Relaxed structures: TaVS5

Hydrostatic pressure was applied to TaVS5. The atoms and the lattice relaxed at each pressure.

TaVS5 (Pm), at 2.5 GPa, relaxed in PBEsol (our DFT code):
{"group": "Pm", "cell": {"a": 4.547, "b": 4.041, "c": 7.283, "beta": 92.64}, "sites": [["S", "1a", 0.2647, 0, 0.1133], ["S", "1a", 0.5354, 0, 0.5068], ["S", "1a", 0.7376, 0, 0.9112], ["S", "1b", 0.0496, 0.5, 0.6735], ["S", "1b", 0.928, 0.5, 0.2857], ["Ta", "1a", 0.2562, 0, 0.7739], ["V", "1a", 0.7284, 0, 0.2356]]}

TaVS5 (Pm), at 5 GPa, relaxed in PBEsol (our DFT code):
{"group": "Pm", "cell": {"a": 4.521, "b": 3.822, "c": 7.29, "beta": 93.18}, "sites": [["S", "1a", 0.2699, 0, 0.1075], ["S", "1a", 0.5132, 0, 0.4983], ["S", "1a", 0.7428, 0, 0.9129], ["S", "1b", 0.0168, 0.5, 0.6584], ["S", "1b", 0.9627, 0.5, 0.3156], ["Ta", "1a", 0.2577, 0, 0.7719], ["V", "1a", 0.737, 0, 0.2354]]}

TaVS5 (Pm), at 5 GPa, relaxed in r2SCAN (our DFT code):
{"group": "Pm", "cell": {"a": 4.685, "b": 3.973, "c": 7.325, "beta": 93.2}, "sites": [["S", "1a", 0.2713, 0, 0.1097], ["S", "1a", 0.5262, 0, 0.5044], ["S", "1a", 0.7396, 0, 0.9116], ["S", "1b", 0.0541, 0.5, 0.68], ["S", "1b", 0.9229, 0.5, 0.283], ["Ta", "1a", 0.2702, 0, 0.7757], ["V", "1a", 0.7157, 0, 0.2356]]}

TaVS5 (Pm), at 5 GPa, relaxed in PBE (CP2K):
{"group": "Pm", "cell": {"a": 4.713, "b": 3.945, "c": 7.357, "beta": 93.0}, "sites": [["S", "1a", 0.2703, 0, 0.1082], ["S", "1a", 0.5209, 0, 0.5037], ["S", "1a", 0.7409, 0, 0.9115], ["S", "1b", 0.0494, 0.5, 0.6784], ["S", "1b", 0.9294, 0.5, 0.2888], ["Ta", "1a", 0.2737, 0, 0.7748], ["V", "1a", 0.7154, 0, 0.2346]]}

TaVS5 (Pm), at 10 GPa, relaxed in PBEsol (our DFT code) (doubtful):
{"group": "Pm", "cell": {"a": 4.502, "b": 3.351, "c": 7.381, "beta": 91.14}, "sites": [["S", "1a", 0.2703, 0, 0.1033], ["S", "1a", 0.4975, 0, 0.49], ["S", "1a", 0.7498, 0, 0.915], ["S", "1b", 0.0072, 0.5, 0.3473], ["S", "1b", 0.9699, 0.5, 0.6394], ["Ta", "1a", 0.2636, 0, 0.7756], ["V", "1a", 0.7418, 0, 0.2292]]}

TaVS5 (Pm), at 10 GPa, relaxed in PBE (CP2K):
{"group": "Pm", "cell": {"a": 4.57, "b": 3.695, "c": 7.335, "beta": 93.02}, "sites": [["S", "1a", 0.2708, 0, 0.1048], ["S", "1a", 0.505, 0, 0.4969], ["S", "1a", 0.7447, 0, 0.9128], ["S", "1b", 0.0072, 0.5, 0.6557], ["S", "1b", 0.9741, 0.5, 0.3235], ["Ta", "1a", 0.264, 0, 0.7726], ["V", "1a", 0.7341, 0, 0.2338]]}
